Relaxed structures: Sn2OF5

The amount of Ge in Sn2OF5 was varied, by putting it in place of one Sn atom (site 1 of 3) in cells of 32 and 16 atoms. In each cell the atoms and the lattice relaxed.

Sn2OF5 (C2/m), relaxed in HSE06 (our DFT code):
{"group": "C2/m", "cell": {"a": 9.258, "b": 6.698, "c": 8.454, "beta": 116.64}, "sites": [["F", "4i", 0.101, 0, 0.2562], ["F", "4i", 0.202, 0.5, 0.3453], ["F", "4i", 0.2237, 0, 0.0052], ["F", "8j", 0.0796, 0.2923, 0.6998], ["O", "4g", 0, 0.3058, 0], ["Sn", "2a", 0, 0, 0], ["Sn", "2c", 0, 0, 0.5], ["Sn", "4i", 0.0263, 0.5, 0.826]]}

Sn2OF5 (C2/m), relaxed in HISS (our DFT code):
{"group": "C2/m", "cell": {"a": 9.206, "b": 6.652, "c": 8.425, "beta": 116.5}, "sites": [["F", "4i", 0.1007, 0, 0.2554], ["F", "4i", 0.2008, 0.5, 0.3432], ["F", "4i", 0.2238, 0, 0.0057], ["F", "8j", 0.0803, 0.292, 0.7013], ["O", "4g", 0, 0.3055, 0], ["Sn", "2a", 0, 0, 0], ["Sn", "2c", 0, 0, 0.5], ["Sn", "4i", 0.0269, 0.5, 0.8271]]}

Sn2OF5 (C2/m), relaxed in LDA (CP2K):
{"group": "C2/m", "cell": {"a": 9.014, "b": 6.585, "c": 8.142, "beta": 116.31}, "sites": [["F", "4i", 0.1074, 0, 0.2651], ["F", "4i", 0.2001, 0.5, 0.362], ["F", "4i", 0.2205, 0, 0.9892], ["F", "8j", 0.0957, 0.2886, 0.7021], ["O", "4g", 0, 0.3062, 0], ["Sn", "2a", 0, 0, 0], ["Sn", "2c", 0, 0, 0.5], ["Sn", "4i", 0.0285, 0.5, 0.8207]]}

Ge substituting for Sn (site 1 of 3) in Sn2OF5 (C2/m), 12.5% Ge, relaxed in HSE06 (our DFT code):
{"group": "C2/m", "cell": {"a": 15.265, "b": 6.556, "c": 9.161, "beta": 95.61}, "sites": [["F", "4i", 0.0003, 0, 0.792], ["F", "4i", 0.0027, 0.5, 0.2775], ["F", "4i", 0.1145, 0, 0.0192], ["F", "4i", 0.1282, 0.5, 0.5257], ["F", "4i", 0.1727, 0, 0.48], ["F", "4i", 0.1748, 0.5, 0.9673], ["F", "8j", 0.1465, 0.2131, 0.7362], ["F", "8j", 0.1511, 0.2918, 0.2279], ["Ge", "2a", 0, 0, 0], ["O", "4g", 0, 0.2961, 0], ["O", "4h", 0, 0.193, 0.5], ["Sn", "2d", 0, 0.5, 0.5], ["Sn", "4i", 0.0843, 0, 0.621], ["Sn", "4i", 0.0869, 0.5, 0.1088], ["Sn", "4i", 0.2485, 0.5, 0.7421]]}

Ge substituting for Sn (site 1 of 3) in Sn2OF5 (C2/m), 12.5% Ge, relaxed in PBEsol (our DFT code):
{"group": "C2/m", "cell": {"a": 15.068, "b": 6.571, "c": 9.119, "beta": 96.08}, "sites": [["F", "4i", 0, 0.5, 0.7248], ["F", "4i", 0.0015, 0, 0.21], ["F", "4i", 0.1174, 0, 0.0208], ["F", "4i", 0.1311, 0.5, 0.5272], ["F", "4i", 0.1767, 0, 0.4812], ["F", "4i", 0.1795, 0.5, 0.9709], ["F", "8j", 0.1488, 0.2143, 0.7414], ["F", "8j", 0.1525, 0.2907, 0.2346], ["Ge", "2a", 0, 0, 0], ["O", "4g", 0, 0.2956, 0], ["O", "4h", 0, 0.193, 0.5], ["Sn", "2d", 0, 0.5, 0.5], ["Sn", "4i", 0.0865, 0, 0.6226], ["Sn", "4i", 0.0886, 0.5, 0.1106], ["Sn", "4i", 0.2493, 0.5, 0.7426]]}

Ge substituting for Sn (site 1 of 3) in Sn2OF5 (C2/m), 12.5% Ge, relaxed in r2SCAN (our DFT code):
{"group": "C2/m", "cell": {"a": 15.067, "b": 6.547, "c": 9.072, "beta": 96.36}, "sites": [["F", "4i", 0.0013, 0.5, 0.725], ["F", "4i", 0.0017, 0, 0.2096], ["F", "4i", 0.1168, 0, 0.0207], ["F", "4i", 0.1307, 0.5, 0.5266], ["F", "4i", 0.1767, 0, 0.485], ["F", "4i", 0.1794, 0.5, 0.9759], ["F", "8j", 0.1476, 0.2144, 0.7437], ["F", "8j", 0.1502, 0.2908, 0.2387], ["Ge", "2a", 0, 0, 0], ["O", "4g", 0, 0.2949, 0], ["O", "4h", 0, 0.1932, 0.5], ["Sn", "2d", 0, 0.5, 0.5], ["Sn", "4i", 0.086, 0, 0.624], ["Sn", "4i", 0.0878, 0.5, 0.1126], ["Sn", "4i", 0.2498, 0.5, 0.7427]]}

Ge substituting for Sn (site 1 of 3) in Sn2OF5 (C2/m), 12.5% Ge, relaxed in HISS (our DFT code):
{"group": "C2/m", "cell": {"a": 15.235, "b": 6.511, "c": 9.107, "beta": 95.75}, "sites": [["F", "4i", 0.0009, 0, 0.7921], ["F", "4i", 0.0028, 0.5, 0.2776], ["F", "4i", 0.1142, 0, 0.02], ["F", "4i", 0.1278, 0.5, 0.5261], ["F", "4i", 0.1718, 0, 0.4804], ["F", "4i", 0.1735, 0.5, 0.9679], ["F", "8j", 0.146, 0.2134, 0.7363], ["F", "8j", 0.1502, 0.2917, 0.2287], ["Ge", "2a", 0, 0, 0], ["O", "4g", 0, 0.2957, 0], ["O", "4h", 0, 0.1932, 0.5], ["Sn", "2d", 0, 0.5, 0.5], ["Sn", "4i", 0.0839, 0, 0.6211], ["Sn", "4i", 0.0863, 0.5, 0.1092], ["Sn", "4i", 0.2485, 0.5, 0.7423]]}

Ge substituting for Sn (site 1 of 3) in Sn2OF5 (C2/m), 12.5% Ge, relaxed in LDA (CP2K):
{"group": "C2/m", "cell": {"a": 14.751, "b": 6.458, "c": 8.889, "beta": 96.95}, "sites": [["F", "4i", 0.0051, 0, 0.2119], ["F", "4i", 0.0063, 0.5, 0.7281], ["F", "4i", 0.1189, 0, 0.0209], ["F", "4i", 0.1327, 0.5, 0.5258], ["F", "4i", 0.1817, 0, 0.4893], ["F", "4i", 0.1849, 0.5, 0.9844], ["F", "8j", 0.1477, 0.2161, 0.7513], ["F", "8j", 0.1486, 0.2888, 0.2489], ["Ge", "2a", 0, 0, 0], ["O", "4g", 0, 0.2959, 0], ["O", "4h", 0, 0.1924, 0.5], ["Sn", "2d", 0, 0.5, 0.5], ["Sn", "4i", 0.0884, 0, 0.6254], ["Sn", "4i", 0.0895, 0.5, 0.1154], ["Sn", "4i", 0.2486, 0, 0.2552]]}

Ge substituting for Sn (site 1 of 3) in Sn2OF5 (C2/m), 25% Ge, relaxed in HSE06 (our DFT code):
{"group": "C2/m", "cell": {"a": 9.07, "b": 6.39, "c": 8.6, "beta": 116.97}, "sites": [["F", "4i", 0.0961, 0, 0.2282], ["F", "4i", 0.1983, 0.5, 0.3486], ["F", "4i", 0.2103, 0, 0.0018], ["F", "8j", 0.0866, 0.2862, 0.705], ["Ge", "2a", 0, 0, 0], ["O", "4g", 0, 0.2969, 0], ["Sn", "2c", 0, 0, 0.5], ["Sn", "4i", 0.032, 0.5, 0.8317]]}

Ge substituting for Sn (site 1 of 3) in Sn2OF5 (C2/m), 25% Ge, relaxed in PBEsol (our DFT code):
{"group": "C2/m", "cell": {"a": 9.022, "b": 6.414, "c": 8.446, "beta": 116.69}, "sites": [["F", "4i", 0.0969, 0, 0.2344], ["F", "4i", 0.1998, 0.5, 0.3586], ["F", "4i", 0.2102, 0, 0.9977], ["F", "8j", 0.0916, 0.2855, 0.701], ["Ge", "2a", 0, 0, 0], ["O", "4g", 0, 0.2967, 0], ["Sn", "2c", 0, 0, 0.5], ["Sn", "4i", 0.0316, 0.5, 0.8274]]}

Ge substituting for Sn (site 1 of 3) in Sn2OF5 (C2/m), 25% Ge, relaxed in r2SCAN (our DFT code):
{"group": "C2/m", "cell": {"a": 8.965, "b": 6.385, "c": 8.405, "beta": 116.15}, "sites": [["F", "4i", 0.0959, 0, 0.2333], ["F", "4i", 0.1947, 0.5, 0.3584], ["F", "4i", 0.2096, 0, 0.9969], ["F", "8j", 0.0971, 0.2852, 0.7043], ["Ge", "2a", 0, 0, 0], ["O", "4g", 0, 0.2961, 0], ["Sn", "2c", 0, 0, 0.5], ["Sn", "4i", 0.0341, 0.5, 0.8283]]}

Ge substituting for Sn (site 1 of 3) in Sn2OF5 (C2/m), 25% Ge, relaxed in HISS (our DFT code):
{"group": "C2/m", "cell": {"a": 9.012, "b": 6.345, "c": 8.56, "beta": 116.69}, "sites": [["F", "4i", 0.095, 0, 0.2277], ["F", "4i", 0.1966, 0.5, 0.3464], ["F", "4i", 0.2107, 0, 0.0024], ["F", "8j", 0.0881, 0.286, 0.7063], ["Ge", "2a", 0, 0, 0], ["O", "4g", 0, 0.2965, 0], ["Sn", "2c", 0, 0, 0.5], ["Sn", "4i", 0.0328, 0.5, 0.8326]]}

Ge substituting for Sn (site 1 of 3) in Sn2OF5 (C2/m), 25% Ge, relaxed in LDA (CP2K):
{"group": "C2/m", "cell": {"a": 8.778, "b": 6.308, "c": 8.172, "beta": 115.53}, "sites": [["F", "4i", 0.0979, 0, 0.2374], ["F", "4i", 0.1931, 0.5, 0.3694], ["F", "4i", 0.2082, 0, 0.9892], ["F", "8j", 0.1072, 0.2832, 0.7056], ["Ge", "2a", 0, 0, 0], ["O", "4g", 0, 0.2972, 0], ["Sn", "2c", 0, 0, 0.5], ["Sn", "4i", 0.034, 0.5, 0.8238]]}
